Mg2Cd2ZnTe5 (I-4m2)

The starting structure is that of CdTe (F-43m), with 2/5 of the Cd replaced by Mg and 1/5 of the Cd replaced by Zn in one ordered arrangement.

The geometry is from r2SCAN (our DFT code, 500 eV cutoff) under symmetry constraints. Single-point runs followed with the hybrid HSE06 (VASP).

Computing times, on virtual CPUs of a shared AMD EPYC server
Method | k-points | One run
r2SCAN (our DFT code) | 5×5×5 | 1.9 min on 1 CPU
r2SCAN+rVV10 (VASP) | 5×5×5 | not given
MVS (VASP) | 5×5×5 | not given
TPSSh (VASP) | 3×3×3 | not given
HSE06 (VASP) | 3×3×3 | not given
One run is the wall time to compute the 10-atom cell from scratch, at fixed geometry with those k-points, plus any analysis of its bands, orbitals and charges, which differs between methods.

Spin-orbit coupling is left out of the properties listed below, though the crystal holds Te. For the thermal conductivity, force constants were fitted to randomly displaced supercells, with k-meshes of their own, for the phonons' Boltzmann equation with three-phonon, four-phonon and isotope scattering. The crystal is perfect, ordered and at its 0 K volume, and conduction and scattering by electrons are left out. With r2SCAN or PBEsol, half of about 90 measured crystals came within a fifth and nine in ten within a factor of 2, not counting the softest and most anharmonic, for which no value is given. A random alloy can conduct several times less than an ordered one, and tens of times less if its masses differ widely. A learned potential lacks long-range dipole forces, and is typically 10 to 25% from DFT.

{"space_group": "I-4m2 (No. 119)", "abc_angstrom": [4.545, 4.545, 32.243], "angles": [90, 90, 90], "sites": [["Mg", "4e", 0, 0, 0.4046], ["Zn", "2a", 0, 0, 0], ["Cd", "4e", 0, 0, 0.1979], ["Te", "4f", 0, 0.5, 0.1455], ["Te", "4f", 0.5, 0, 0.0449], ["Te", "2d", 0.5, 0, 0.25]]}

Property | r2SCAN | HSE06
Band gap (eV) | 1.81 | 2.17
Formation energy (eV/atom) | −0.750 | n/a
Volume per atom (Å³) | 33.30 | n/a
Mean lattice thermal conductivity at 300 K (W/(m K)) | 4.54 | n/a

In r2SCAN the gap is direct; the valence edge is mainly Te p; the conduction edge is mainly Cd s, Te s and Zn s. LDA in the program Quantum ESPRESSO disagrees on the formation energy, giving −0.534 eV/atom. Local-orbital LDA in the program CP2K disagrees on the formation energy, giving −0.545 eV/atom.

At 0 K, r2SCAN finds no imaginary vibration at the zone centre.